Relaxed structures: Hf5Zn

Films of Hf5Zn with (010) faces were cut to different thicknesses. Each has the bulk's composition, and bare surfaces. The in-plane lattice was held at the bulk's, and all atoms relaxed.

The (010) surface of Hf5Zn (Cmmm), 6.5 Å film, relaxed in r2SCAN:
6
Lattice="4.3578 0 0 0 4.391 0 0 0 17.2421" pbc="T T F"
Hf 0 0 6.573
Hf 2.179 2.195 6.566
Zn 2.179 0 8.621
Hf 0 2.195 8.621
Hf 0 0 10.669
Hf 2.179 2.195 10.676

The (010) surface of Hf5Zn (Cmmm), 6.5 Å film, relaxed in PBEsol:
6
Lattice="4.3019 0 0 0 4.3405 0 0 0 17.2421" pbc="T T F"
Hf 0 0 6.589
Hf 2.151 2.17 6.581
Zn 2.151 0 8.621
Hf 0 2.17 8.621
Hf 0 0 10.653
Hf 2.151 2.17 10.661

The (010) surface of Hf5Zn (Cmmm), 12.9 Å film, relaxed in r2SCAN:
12
Lattice="4.3578 0 0 0 4.391 0 0 0 23.699" pbc="T T F"
Hf 0 0 6.543
Hf 2.179 2.195 6.534
Hf 0 2.195 8.532
Zn 2.179 0 8.584
Hf 0 0 10.765
Hf 2.179 2.195 10.752
Hf 2.179 0 12.947
Hf 0 2.195 12.934
Zn 2.179 2.195 15.115
Hf 0 0 15.167
Hf 2.179 0 17.165
Hf 0 2.195 17.156

The (010) surface of Hf5Zn (Cmmm), 12.9 Å film, relaxed in PBEsol:
12
Lattice="4.3019 0 0 0 4.3405 0 0 0 23.699" pbc="T T F"
Hf 0 0 6.582
Hf 2.151 2.17 6.567
Zn 2.151 0 8.61
Hf 0 2.17 8.566
Hf 0 0 10.759
Hf 2.151 2.17 10.751
Hf 2.151 0 12.948
Hf 0 2.17 12.94
Hf 0 0 15.133
Zn 2.151 2.17 15.089
Hf 2.151 0 17.132
Hf 0 2.17 17.117

The (010) surface of Hf5Zn (Cmmm), 19.4 Å film, relaxed in r2SCAN:
18
Lattice="4.3578 0 0 0 4.391 0 0 0 30.156" pbc="T T F"
Hf 0 0 6.514
Hf 2.179 2.195 6.515
Hf 0 2.195 8.515
Zn 2.179 0 8.56
Hf 0 0 10.735
Hf 2.179 2.195 10.742
Hf 2.179 0 12.948
Hf 0 2.195 12.934
Hf 0 0 15.078
Zn 2.179 2.195 15.078
Hf 2.179 0 17.208
Hf 0 2.195 17.222
Hf 0 0 19.421
Hf 2.179 2.195 19.414
Zn 2.179 0 21.596
Hf 0 2.195 21.641
Hf 0 0 23.642
Hf 2.179 2.195 23.641

The (010) surface of Hf5Zn (Cmmm), 19.4 Å film, relaxed in PBEsol:
18
Lattice="4.3019 0 0 0 4.3405 0 0 0 30.156" pbc="T T F"
Hf 0 0 6.578
Hf 2.151 2.17 6.573
Zn 2.151 0 8.612
Hf 0 2.17 8.573
Hf 0 0 10.752
Hf 2.151 2.17 10.767
Hf 2.151 0 12.971
Hf 0 2.17 12.954
Hf 0 0 15.078
Zn 2.151 2.17 15.078
Hf 2.151 0 17.185
Hf 0 2.17 17.202
Hf 0 0 19.404
Hf 2.151 2.17 19.389
Zn 2.151 0 21.544
Hf 0 2.17 21.583
Hf 0 0 23.578
Hf 2.151 2.17 23.583
